Relaxed structures: InSb

In InSb, a fraction x of the Sb atoms was replaced by Bi. Every composition used one cell of 8 atoms with 4 of these sites, and the atoms and the lattice relaxed.

InSb (F-43m), relaxed in WC (SIESTA):
{"group": "F-43m", "cell": {"a": 6.555}, "sites": [["In", "4a", 0, 0, 0], ["Sb", "4d", 0.25, 0.25, 0.75]]}

In2BiSb (P-4m2), relaxed in WC (SIESTA):
{"group": "P-4m2", "cell": {"a": 4.701, "c": 6.667}, "sites": [["Bi", "1b", 0.5, 0.5, 0], ["In", "2g", 0, 0.5, 0.2568], ["Sb", "1d", 0, 0, 0.5]]}

InBi (F-43m), relaxed in WC (SIESTA):
{"group": "F-43m", "cell": {"a": 6.754}, "sites": [["Bi", "4d", 0.25, 0.25, 0.75], ["In", "4a", 0, 0, 0]]}
